Cu3SbS3 (R3c)

Cu3SbS3 was modelled from Ag3SbS3 (R3c) by replacing Ag by Cu.

Method
PBEsol: plane-wave DFT (VASP), gave the structure
PET-OMat-S+D3(BJ): machine-learned potential, relaxed for itself

Computing times, on virtual CPUs of a shared server
Method | k-points | One run
PBEsol (VASP) | 4×4×4 | 3.5 min on 2 CPUs
PET-OMat-S+D3(BJ) | n/a | under 1 s on 1 CPU
One run is the wall time to compute the 14-atom cell from scratch, at fixed geometry with those k-points, plus any analysis of its bands, orbitals and charges, which differs between methods.

The formation energy's elemental references include the S8 molecule.

Structure
The crystal is trigonal (R3c). Its primitive cell in extended XYZ format, in Å:
14
Lattice="5.2045 3.0048 2.6792 -5.2045 3.0048 2.6792 0 -6.0096 2.6792" pbc="T T T"
S -0.028 -3.863 3.739
S 3.359 1.907 3.739
S 1.845 -1.098 5.079
S 0.028 2.147 5.079
S -3.331 1.956 3.739
S -1.874 -1.049 5.079
Cu -1.498 -2.8 2.445
Cu -1.675 2.697 2.445
Cu 1.498 3.21 3.785
Cu -3.529 -0.307 3.785
Cu 3.174 0.102 2.445
Cu 2.031 -2.903 3.785
Sb 0 0 3.745
Sb 0 0 7.764

Cu has 3 S at 2.22 to 2.27 Å; Sb has 3 S at 2.53 Å.

Properties
Property | PBEsol | PET-OMat-S+D3(BJ)
Band gap (eV) | 0.70 | n/a
Formation energy (eV/atom) | −0.210 | −0.233
Volume per atom (Å³) | 17.96 | 17.22
Bulk modulus (GPa) | n/a | 49
Harmonic-mean hole mass (m_e) | 0.72 | n/a

In PBEsol the gap is indirect; the valence edge is mainly Cu d and S p.

Stability
At 0 K, PET-OMat-S+D3(BJ) finds no imaginary vibration at the zone centre.